Relaxed structures: HfTi2N3

Biaxial strain was applied to HfTi2N3 in the (11-20) plane. Positive strain is tensile. Indices refer to the conventional cell of the ordered crystal (P-3m1). On the cubic axes of the simpler crystal in which Ti and Hf aren't told apart, (11-20) is of the type {110}. The atoms and the rest of the lattice relaxed, so that the only stress is the imposed one.

HfTi2N3 (P-3m1), -1.6% biaxial strain in the (11-20) plane, relaxed in PBEsol (VASP):
{"group": "C2/m", "cell": {"a": 5.215, "b": 3.092, "c": 7.297, "beta": 90.0}, "sites": [["Hf", "2c", 0, 0, 0.5], ["N", "2a", 0, 0, 0], ["N", "4i", 0.1656, 0.5, 0.3229], ["Ti", "4i", 0.1668, 0.5, 0.8427]]}

HfTi2N3 (P-3m1), -0.8% biaxial strain in the (11-20) plane, relaxed in PBEsol (VASP):
{"group": "C2/m", "cell": {"a": 5.258, "b": 3.076, "c": 7.357, "beta": 90.0}, "sites": [["Hf", "2c", 0, 0, 0.5], ["N", "2a", 0, 0, 0], ["N", "4i", 0.1661, 0.5, 0.3232], ["Ti", "4i", 0.1668, 0.5, 0.8426]]}

HfTi2N3 (P-3m1), +0.8% biaxial strain in the (11-20) plane, relaxed in PBEsol (VASP):
{"group": "C2/m", "cell": {"a": 5.343, "b": 3.045, "c": 7.475, "beta": 90.0}, "sites": [["Hf", "2c", 0, 0, 0.5], ["N", "2a", 0, 0, 0], ["N", "4i", 0.1672, 0.5, 0.3237], ["Ti", "4i", 0.1665, 0.5, 0.8424]]}

HfTi2N3 (P-3m1), +1.6% biaxial strain in the (11-20) plane, relaxed in PBEsol (VASP):
{"group": "C2/m", "cell": {"a": 5.385, "b": 3.03, "c": 7.535, "beta": 90.0}, "sites": [["Hf", "2c", 0, 0, 0.5], ["N", "2a", 0, 0, 0], ["N", "4i", 0.1678, 0.5, 0.324], ["Ti", "4i", 0.1664, 0.5, 0.8423]]}

HfTi2N3 (P-3m1), +1.6% biaxial strain in the (11-20) plane, other dimensions held, relaxed in PBEsol (VASP):
{"group": "C2/m", "cell": {"a": 5.385, "b": 3.06, "c": 7.535, "beta": 90.0}, "sites": [["Hf", "2c", 0, 0, 0.5], ["N", "2a", 0, 0, 0], ["N", "4i", 0.1674, 0.5, 0.3246], ["Ti", "4i", 0.1666, 0.5, 0.8426]]}
